Relaxed structures: C6Cl4S4

A uniaxial stress strained C6Cl4S4 along [001]. Positive strain is tensile. The atoms and the rest of the lattice relaxed, so that the only stress is the imposed one.

C6Cl4S4 (P21/c), relaxed in r2SCAN+D3(BJ):
{"group": "P2_1/c", "cell": {"a": 9.122, "b": 3.815, "c": 16.165, "beta": 97.76}, "sites": [["C", "4e", 0.0556, 0.5712, 0.5266], ["C", "4e", 0.2169, 0.6683, 0.1548], ["C", "4e", 0.3052, 0.6778, 0.0947], ["Cl", "4e", 0.2697, 0.5202, 0.2534], ["Cl", "4e", 0.4844, 0.5432, 0.1075], ["S", "4e", 0.0357, 0.6817, 0.6301], ["S", "4e", 0.2302, 0.6621, 0.4968]]}

C6Cl4S4 (P21/c), relaxed in HSE06+D3(BJ):
{"group": "P2_1/c", "cell": {"a": 9.019, "b": 3.819, "c": 16.316, "beta": 97.53}, "sites": [["C", "4e", 0.0553, 0.5718, 0.5263], ["C", "4e", 0.2155, 0.6699, 0.1535], ["C", "4e", 0.3059, 0.6802, 0.0948], ["Cl", "4e", 0.2663, 0.5244, 0.2512], ["Cl", "4e", 0.4869, 0.5498, 0.108], ["S", "4e", 0.0326, 0.6838, 0.6281], ["S", "4e", 0.2321, 0.6621, 0.4979]]}

C6Cl4S4 (P21/c), -1.2% uniaxial strain along [001], relaxed in r2SCAN+D3(BJ):
{"group": "P2_1/c", "cell": {"a": 9.112, "b": 3.816, "c": 16.162, "beta": 97.74}, "sites": [["C", "4e", 0.0557, 0.5714, 0.5265], ["C", "4e", 0.2171, 0.6676, 0.1546], ["C", "4e", 0.3056, 0.6777, 0.0945], ["Cl", "4e", 0.27, 0.5188, 0.2532], ["Cl", "4e", 0.485, 0.5436, 0.1073], ["S", "4e", 0.0357, 0.6827, 0.63], ["S", "4e", 0.2305, 0.6617, 0.4967]]}

C6Cl4S4 (P21/c), -1.2% uniaxial strain along [001], relaxed in rVV10:
{"group": "P2_1/c", "cell": {"a": 9.212, "b": 3.803, "c": 15.684, "beta": 97.47}, "sites": [["C", "4e", 0.0553, 0.5732, 0.5271], ["C", "4e", 0.2174, 0.6617, 0.1593], ["C", "4e", 0.3044, 0.6684, 0.0963], ["Cl", "4e", 0.2713, 0.5097, 0.2615], ["Cl", "4e", 0.4828, 0.527, 0.1091], ["S", "4e", 0.0365, 0.6843, 0.6352], ["S", "4e", 0.229, 0.6705, 0.4947]]}

C6Cl4S4 (P21/c), -1.2% uniaxial strain along [001], relaxed in HSE06+D3(BJ):
{"group": "P2_1/c", "cell": {"a": 9.01, "b": 3.819, "c": 16.319, "beta": 97.38}, "sites": [["C", "4e", 0.0554, 0.5711, 0.5263], ["C", "4e", 0.216, 0.6725, 0.1533], ["C", "4e", 0.3066, 0.6843, 0.0946], ["Cl", "4e", 0.2669, 0.5275, 0.2509], ["Cl", "4e", 0.4881, 0.5567, 0.1077], ["S", "4e", 0.0326, 0.684, 0.628], ["S", "4e", 0.2327, 0.6586, 0.4977]]}

C6Cl4S4 (P21/c), +1.2% uniaxial strain along [001], relaxed in r2SCAN+D3(BJ):
{"group": "P2_1/c", "cell": {"a": 8.952, "b": 3.821, "c": 16.573, "beta": 97.8}, "sites": [["C", "4e", 0.0561, 0.5715, 0.5262], ["C", "4e", 0.2178, 0.6657, 0.1519], ["C", "4e", 0.3092, 0.6766, 0.0939], ["Cl", "4e", 0.2694, 0.5159, 0.2482], ["Cl", "4e", 0.4919, 0.5423, 0.1071], ["S", "4e", 0.0334, 0.6836, 0.6268], ["S", "4e", 0.2349, 0.6609, 0.4984]]}

C6Cl4S4 (P21/c), +1.2% uniaxial strain along [001], relaxed in rVV10:
{"group": "P2_1/c", "cell": {"a": 9.011, "b": 3.811, "c": 16.083, "beta": 97.2}, "sites": [["C", "4e", 0.0562, 0.5722, 0.5266], ["C", "4e", 0.2191, 0.6603, 0.1556], ["C", "4e", 0.31, 0.6732, 0.095], ["Cl", "4e", 0.2722, 0.5054, 0.2551], ["Cl", "4e", 0.4931, 0.5371, 0.1078], ["S", "4e", 0.0341, 0.6885, 0.6315], ["S", "4e", 0.2353, 0.6606, 0.4962]]}

C6Cl4S4 (P21/c), +1.2% uniaxial strain along [001], relaxed in HSE06+D3(BJ):
{"group": "P2_1/c", "cell": {"a": 8.837, "b": 3.826, "c": 16.735, "beta": 97.51}, "sites": [["C", "4e", 0.0558, 0.5715, 0.5261], ["C", "4e", 0.2158, 0.6681, 0.1509], ["C", "4e", 0.31, 0.6809, 0.0946], ["Cl", "4e", 0.2647, 0.5205, 0.2462], ["Cl", "4e", 0.4948, 0.5514, 0.1084], ["S", "4e", 0.0294, 0.6861, 0.6247], ["S", "4e", 0.2375, 0.6583, 0.4999]]}

C6Cl4S4 (P21/c), +2.4% uniaxial strain along [001], relaxed in r2SCAN+D3(BJ):
{"group": "P2_1/c", "cell": {"a": 8.881, "b": 3.823, "c": 16.771, "beta": 97.78}, "sites": [["C", "4e", 0.0563, 0.5708, 0.5262], ["C", "4e", 0.218, 0.6672, 0.1509], ["C", "4e", 0.3108, 0.6785, 0.094], ["Cl", "4e", 0.2687, 0.5174, 0.2461], ["Cl", "4e", 0.495, 0.5446, 0.1073], ["S", "4e", 0.0322, 0.6824, 0.6254], ["S", "4e", 0.2372, 0.6587, 0.4994]]}

C6Cl4S4 (P21/c), +2.4% uniaxial strain along [001], relaxed in rVV10:
{"group": "P2_1/c", "cell": {"a": 8.936, "b": 3.813, "c": 16.275, "beta": 97.22}, "sites": [["C", "4e", 0.0564, 0.5721, 0.5265], ["C", "4e", 0.2196, 0.6599, 0.1543], ["C", "4e", 0.3118, 0.6736, 0.0947], ["Cl", "4e", 0.2719, 0.5044, 0.2527], ["Cl", "4e", 0.4965, 0.5381, 0.1076], ["S", "4e", 0.0331, 0.689, 0.6299], ["S", "4e", 0.2375, 0.6593, 0.497]]}

C6Cl4S4 (P21/c), +2.4% uniaxial strain along [001], relaxed in HSE06+D3(BJ):
{"group": "P2_1/c", "cell": {"a": 8.767, "b": 3.828, "c": 16.934, "beta": 97.6}, "sites": [["C", "4e", 0.0559, 0.5716, 0.526], ["C", "4e", 0.2154, 0.6674, 0.1499], ["C", "4e", 0.3112, 0.6799, 0.0948], ["Cl", "4e", 0.2632, 0.5196, 0.2442], ["Cl", "4e", 0.4975, 0.5498, 0.109], ["S", "4e", 0.0278, 0.6862, 0.6232], ["S", "4e", 0.2396, 0.6587, 0.5011]]}

C6Cl4S4 (P21/c), +2.4% uniaxial strain along [001], other dimensions held, relaxed in r2SCAN+D3(BJ):
{"group": "P2_1/c", "cell": {"a": 9.027, "b": 3.819, "c": 16.773, "beta": 97.88}, "sites": [["C", "4e", 0.0559, 0.5703, 0.526], ["C", "4e", 0.217, 0.6707, 0.1508], ["C", "4e", 0.3077, 0.6824, 0.0936], ["Cl", "4e", 0.2681, 0.5234, 0.2462], ["Cl", "4e", 0.4895, 0.5517, 0.1068], ["S", "4e", 0.0335, 0.682, 0.6255], ["S", "4e", 0.2337, 0.6574, 0.499]]}

C6Cl4S4 (P21/c), +2.4% uniaxial strain along [001], other dimensions held, relaxed in rVV10:
{"group": "P2_1/c", "cell": {"a": 9.102, "b": 3.806, "c": 16.276, "beta": 97.24}, "sites": [["C", "4e", 0.0557, 0.5716, 0.5265], ["C", "4e", 0.2177, 0.6667, 0.1549], ["C", "4e", 0.3076, 0.6774, 0.0949], ["Cl", "4e", 0.2699, 0.5172, 0.2538], ["Cl", "4e", 0.4894, 0.5441, 0.1078], ["S", "4e", 0.0341, 0.6844, 0.6303], ["S", "4e", 0.2333, 0.6622, 0.4967]]}

C6Cl4S4 (P21/c), +2.4% uniaxial strain along [001], other dimensions held, relaxed in HSE06+D3(BJ):
{"group": "P2_1/c", "cell": {"a": 8.923, "b": 3.822, "c": 16.936, "beta": 97.63}, "sites": [["C", "4e", 0.0553, 0.5709, 0.5259], ["C", "4e", 0.2142, 0.6726, 0.1499], ["C", "4e", 0.3076, 0.6846, 0.0944], ["Cl", "4e", 0.2624, 0.5285, 0.2445], ["Cl", "4e", 0.4912, 0.5577, 0.1084], ["S", "4e", 0.0292, 0.6841, 0.6234], ["S", "4e", 0.2357, 0.658, 0.5005]]}
